Computed properties of Sc5PtIn4 (P4/mmm)

The starting structure is a calculated one from the Alexandria database (agm003639111).

How was it computed?
Structure relaxed by r2SCAN in our DFT code. Also run on that structure: the hybrid HSE06 (our DFT code). Relaxed separately: PBEsol (our DFT code) and the machine-learned potential PET-OMat-S.

Computing times, on virtual CPUs of a shared AMD EPYC server
Method | k-points | One run
r2SCAN (our DFT code) | 11×11×2 | 74 s on 1 CPU
r2SCAN (VASP) | 11×11×2 | not given
PBEsol (our DFT code) | 11×11×2 | 45 s on 1 CPU
r2SCAN+SOC (our DFT code) | 11×11×2 | 97 s on 2 CPUs
HSE06 (our DFT code) | 10×10×2 | 1.8 min on 8 CPUs
HSE12s (our DFT code) | 10×10×2 | 80 s on 8 CPUs
PET-OMat-S | n/a | under 1 s on 1 CPU
One run is the wall time to compute the 10-atom cell from scratch, at fixed geometry with those k-points, plus any analysis of its bands, orbitals and charges, which differs between methods.

HSE06 tends to make a metal's bands too wide and its moments too large, so a GGA is often nearer to measurement. The density of states is a broadened average over interpolated bands, and can be 20% or more from the value at the Fermi level itself.

Where are the atoms?
The crystal is tetragonal (P4/mmm). Its primitive cell in fractional coordinates:
a, b, c = 3.258, 3.258, 20.224 Å; α, β, γ = 90°, 90°, 90°
Sc 0 0 0
Sc 0 0 0.2088
Sc 0 0 0.7912
Sc 0 0 0.4189
Sc 0 0 0.5811
In 0.5 0.5 0.1044
In 0.5 0.5 0.8956
In 0.5 0.5 0.3124
In 0.5 0.5 0.6876
Pt 0.5 0.5 0.5

What is known of its stability?
At 0 K, PBEsol finds no imaginary vibration at the zone centre, though PET-OMat-S finds it unstable, with imaginary vibration in a supercell of 40 atoms (down to 26i cm⁻¹).

What does the calculation predict?
Method | Formation energy (eV/atom) | Volume per atom (Å³) | Bulk modulus (GPa) | Density of states at E_F (states/eV per atom)
r2SCAN | −0.706 | 21.46 | n/a | 0.75
HSE06 | n/a | n/a | n/a | 0.51
PBEsol | −0.644 | 20.82 | 81 | 0.84
PET-OMat-S | −0.608 | 21.78 | 73 | n/a

It has no band gap in r2SCAN, and the states at the Fermi level are mainly Sc d. It has none in HSE06 or HSE12s either.